Relaxed structures: Ni2InBi

In Ni2InBi, every Ni atom was replaced by Co, Cu or Au. Each began in the structure of Ni2InBi, and the atoms and the lattice relaxed within its symmetry.

Ni2InBi (P4mm), unstable to distortion according to a learned potential, relaxed in LDA (our DFT code):
{"group": "P4mm", "cell": {"a": 3.563, "c": 5.289}, "sites": [["Bi", "1b", 0.5, 0.5, 0.8166], ["In", "1a", 0, 0, 0.1901], ["Ni", "1a", 0, 0, 0.659], ["Ni", "1b", 0.5, 0.5, 0.3343]]}

Ni2InBi (P4mm), unstable to distortion according to a learned potential, relaxed in optPBE-vdW (VASP):
{"group": "P4mm", "cell": {"a": 3.691, "c": 5.481}, "sites": [["Bi", "1b", 0.5, 0.5, 0.814], ["In", "1a", 0, 0, 0.1925], ["Ni", "1a", 0, 0, 0.6618], ["Ni", "1b", 0.5, 0.5, 0.3317]]}

Ni2InBi (P4mm), unstable to distortion according to a learned potential, relaxed in r2SCAN (our DFT code):
{"group": "P4mm", "cell": {"a": 3.642, "c": 5.347}, "sites": [["Bi", "1b", 0.5, 0.5, 0.816], ["In", "1a", 0, 0, 0.1897], ["Ni", "1a", 0, 0, 0.6622], ["Ni", "1b", 0.5, 0.5, 0.3322]]}

Ni2InBi (P4mm), unstable to distortion according to a learned potential, relaxed in HSE06 (our DFT code):
{"group": "P4mm", "cell": {"a": 3.602, "c": 5.407}, "sites": [["Bi", "1b", 0.5, 0.5, 0.8167], ["In", "1a", 0, 0, 0.1882], ["Ni", "1a", 0, 0, 0.6574], ["Ni", "1b", 0.5, 0.5, 0.3376]]}

Cu2InBi (Pmm2), unstable to distortion according to a learned potential, relaxed in LDA (our DFT code):
{"group": "Pmm2", "cell": {"a": 3.713, "b": 3.833, "c": 5.304}, "sites": [["Bi", "1d", 0.5, 0.5, 0.8144], ["Cu", "1a", 0, 0, 0.6748], ["Cu", "1d", 0.5, 0.5, 0.3196], ["In", "1a", 0, 0, 0.1912]]}

Cu2InBi (Pmm2), unstable to distortion according to a learned potential, relaxed in HSE06 (our DFT code):
{"group": "Pmm2", "cell": {"a": 3.826, "b": 3.974, "c": 5.355}, "sites": [["Bi", "1d", 0.5, 0.5, 0.8391], ["Cu", "1a", 0, 0, 0.6509], ["Cu", "1d", 0.5, 0.5, 0.3457], ["In", "1a", 0, 0, 0.1643]]}

Au2InBi (Pmmm), relaxed in LDA (our DFT code):
{"group": "Pmmm", "cell": {"a": 3.997, "b": 4.037, "c": 5.707}, "sites": [["Au", "1c", 0, 0, 0.5], ["Au", "1f", 0.5, 0.5, 0], ["Bi", "1h", 0.5, 0.5, 0.5], ["In", "1a", 0, 0, 0]]}

Au2InBi (Pmmm), relaxed in optPBE-vdW (VASP):
{"group": "Pmmm", "cell": {"a": 4.118, "b": 4.224, "c": 5.912}, "sites": [["Au", "1c", 0, 0, 0.5], ["Au", "1f", 0.5, 0.5, 0], ["Bi", "1h", 0.5, 0.5, 0.5], ["In", "1a", 0, 0, 0]]}

Au2InBi (Pmmm), relaxed in r2SCAN (our DFT code):
{"group": "Pmmm", "cell": {"a": 4.075, "b": 4.115, "c": 5.819}, "sites": [["Au", "1c", 0, 0, 0.5], ["Au", "1f", 0.5, 0.5, 0], ["Bi", "1h", 0.5, 0.5, 0.5], ["In", "1a", 0, 0, 0]]}

Au2InBi (Pmmm), relaxed in HSE06 (our DFT code):
{"group": "Pmmm", "cell": {"a": 4.099, "b": 4.111, "c": 5.841}, "sites": [["Au", "1c", 0, 0, 0.5], ["Au", "1f", 0.5, 0.5, 0], ["Bi", "1h", 0.5, 0.5, 0.5], ["In", "1a", 0, 0, 0]]}

Cu2InBi (P4mm), held on the lattice of Ni2InBi, relaxed in PBEsol (VASP):
{"group": "P4mm", "cell": {"a": 3.594, "c": 5.368}, "sites": [["Bi", "1b", 0.5, 0.5, 0.8343], ["Cu", "1a", 0, 0, 0.6408], ["Cu", "1b", 0.5, 0.5, 0.3509], ["In", "1a", 0, 0, 0.1741]]}

Cu2InBi (P4mm), held on the lattice of Ni2InBi, relaxed in LDA (our DFT code):
{"group": "P4mm", "cell": {"a": 3.563, "c": 5.288}, "sites": [["Bi", "1b", 0.5, 0.5, 0.831], ["Cu", "1a", 0, 0, 0.6456], ["Cu", "1b", 0.5, 0.5, 0.3459], ["In", "1a", 0, 0, 0.1775]]}

Cu2InBi (P4mm), held on the lattice of Ni2InBi, relaxed in optPBE-vdW (VASP):
{"group": "P4mm", "cell": {"a": 3.692, "c": 5.48}, "sites": [["Bi", "1b", 0.5, 0.5, 0.8297], ["Cu", "1a", 0, 0, 0.6477], ["Cu", "1b", 0.5, 0.5, 0.3444], ["In", "1a", 0, 0, 0.1782]]}

Cu2InBi (P4mm), held on the lattice of Ni2InBi, relaxed in r2SCAN (our DFT code):
{"group": "P4mm", "cell": {"a": 3.642, "c": 5.347}, "sites": [["Bi", "1b", 0.5, 0.5, 0.8324], ["Cu", "1a", 0, 0, 0.6467], ["Cu", "1b", 0.5, 0.5, 0.3458], ["In", "1a", 0, 0, 0.1751]]}

Cu2InBi (P4mm), held on the lattice of Ni2InBi, relaxed in HSE06 (our DFT code):
{"group": "P4mm", "cell": {"a": 3.602, "c": 5.407}, "sites": [["Bi", "1b", 0.5, 0.5, 0.8416], ["Cu", "1a", 0, 0, 0.6327], ["Cu", "1b", 0.5, 0.5, 0.3595], ["In", "1a", 0, 0, 0.1662]]}
